Crystal record: Tm5Cr2Si2 (Cmce)

The starting structure is that of Tm5Si2Sb2 (Cmce), with Sb replaced by Cr.

Method
VASP relaxed the atoms and the lattice in PBE, with PBE PAW potentials (Si, Cr_pv, Tm_3), a 520 eV cutoff, Gaussian smearing of 0.1 eV and 4×4×4 k-points along the computed cell's own vectors. The spins are collinear and spin–orbit coupling is left out, so no moment has an orbital part. An atom's moment is the part within a sphere round it, so the atoms' moments needn't add up to the cell's. In a test, such moments on V to Ni lay typically 0.2 to 0.4 μB from measured ordered moments. In a test, a search of spin orders like the one below ended with antiparallel spins for three in four known antiferromagnets, and with parallel ones for seven in eight ferromagnets.

Computing times, on virtual CPUs of a shared server
Method | k-points | Work | Runs | Total CPU time
PBE (VASP) | 4×4×4 | 1 cell of 18 atoms, relaxed | 8 | 7.4 h
A total includes any relaxation, mostly from another method's geometry, and further runs for band edges, spin states, other properties or references, whose cells and meshes can differ.

A machine-learned potential finds that the relaxed structure, once disturbed, distorts and gains about 38 meV per atom or more. The 4f electrons of Tm are frozen in the core, as in Tm³⁺, so no computed moment includes theirs. By Hund's rules the free ion has 7 μB, from spin and orbit together, and a crystal's field can lower that. The PBE formation energy is against the pure elements, each relaxed by the same method, and has no fitted corrections. In a test on known compounds, such values lay typically 0.05 eV per atom from measured enthalpies, and over 0.18 in one case of ten. It doesn't show whether the crystal is stable against other compounds.

Results
Net spin moment of the 18-atom cell, without the 4f electrons of Tm: PBE gives 0.00 μB
Formation energy: PBE gives −0.117 eV/atom
Volume: PBE gives 23.14 Å³ per atom

In PBE the state given has antiparallel spins that cancel, and no gap or one of under 0.1 eV. Its spins started with sizes of 3 μB on Cr. The crystal was first relaxed from a start with parallel spins, and two other patterns of signs were then tried at that geometry. The lower lay 83 meV per atom of Cr below the first state, so it was relaxed in its turn and is the one given. The first had parallel spins, with a net moment of 13.28 μB for this cell. An order that wasn't tried may lie lower. The relaxation kept the symmetry of the atoms and their starting spins. Any distortions of under 0.02 Å were then averaged out.

Structure
The crystal is orthorhombic (Cmce). Its 18-atom cell in POSCAR format:
Tm5Cr2Si2
1.0
7.9054 -3.6339 0
7.9054 3.6339 0
0 0 7.2488
Si Cr Tm
4 4 10
Direct
0.3837 0.6163 0.884
0.8837 0.1163 0.616
0.1163 0.8837 0.384
0.6163 0.3837 0.116
0.7269 0.7269 0.5
0.7731 0.7731 0
0.2731 0.2731 0.5
0.2269 0.2269 0
0.4426 0.8227 0.1871
0.6773 0.0574 0.3129
0.8227 0.4426 0.8129
0.0574 0.6773 0.6871
0.3227 0.9426 0.6871
0.5574 0.1773 0.8129
0.1773 0.5574 0.1871
0.9426 0.3227 0.3129
0.5 0.5 0.5
0 0 0

Spin moments in μB, without the 4f electrons of Tm, in the same order of atoms:
PBE: 0.00 0.00 0.00 0.00 3.59 −3.59 −3.59 3.59 0.00 0.00 0.00 0.00 0.00 0.00 0.00 0.00 0.00 0.00